Relaxed structures: HfTiSnS6

In HfTiSnS6, every Ti atom was replaced by Zr, Mo or W. Each began in the structure of HfTiSnS6, and the atoms and the lattice relaxed within its symmetry.

HfTiSnS6 (R-3), relaxed in r2SCAN+rVV10 (VASP):
{"group": "R-3", "cell": {"a": 6.208, "c": 35.243}, "sites": [["Hf", "6c", 0, 0, 0.3333], ["S", "18f", 0.0002, 0.6635, 0.0419], ["S", "18f", 0.0029, 0.3479, 0.4605], ["Sn", "3a", 0, 0, 0], ["Sn", "3b", 0, 0, 0.5], ["Ti", "6c", 0, 0, 0.1634]]}

HfZrSnS6 (R-3), relaxed in r2SCAN+rVV10 (VASP):
{"group": "R-3", "cell": {"a": 6.34, "c": 35.547}, "sites": [["Hf", "6c", 0, 0, 0.1666], ["S", "18f", 0, 0.3339, 0.3745], ["S", "18f", 0.0005, 0.6643, 0.4594], ["Sn", "3a", 0, 0, 0], ["Sn", "3b", 0, 0, 0.5], ["Zr", "6c", 0, 0, 0.3335]]}

HfZrSnS6 (R-3), relaxed in rev-vdW-DF2 (VASP):
{"group": "R-3", "cell": {"a": 6.336, "c": 35.251}, "sites": [["Hf", "6c", 0, 0, 0.1666], ["S", "18f", 0.0006, 0.6621, 0.4585], ["S", "18f", 0.0007, 0.6645, 0.958], ["Sn", "3a", 0, 0, 0], ["Sn", "3b", 0, 0, 0.5], ["Zr", "6c", 0, 0, 0.3335]]}

HfWSnS6 (R-3), unstable to distortion according to a learned potential, relaxed in rev-vdW-DF2 (VASP):
{"group": "R-3", "cell": {"a": 6.328, "c": 33.778}, "sites": [["Hf", "6c", 0, 0, 0.3328], ["S", "18f", 0.0004, 0.373, 0.4593], ["S", "18f", 0.0015, 0.6594, 0.0434], ["Sn", "3a", 0, 0, 0], ["Sn", "3b", 0, 0, 0.5], ["W", "6c", 0, 0, 0.1666]]}

HfZrSnS6 (R-3), held on the lattice of HfTiSnS6, relaxed in r2SCAN+rVV10 (VASP):
{"group": "R-3", "cell": {"a": 6.208, "c": 35.247}, "sites": [["Hf", "6c", 0, 0, 0.3335], ["S", "18f", 0.0002, 0.3327, 0.7909], ["S", "18f", 0.0007, 0.3368, 0.9582], ["Sn", "3a", 0, 0, 0], ["Sn", "3b", 0, 0, 0.5], ["Zr", "6c", 0, 0, 0.1665]]}

HfZrSnS6 (R-3), held on the lattice of HfTiSnS6, relaxed in rev-vdW-DF2 (VASP):
{"group": "R-3", "cell": {"a": 6.21, "c": 34.917}, "sites": [["Hf", "6c", 0, 0, 0.1665], ["S", "18f", 0.0007, 0.6616, 0.4573], ["S", "18f", 0.0008, 0.6637, 0.9567], ["Sn", "3a", 0, 0, 0], ["Sn", "3b", 0, 0, 0.5], ["Zr", "6c", 0, 0, 0.3335]]}
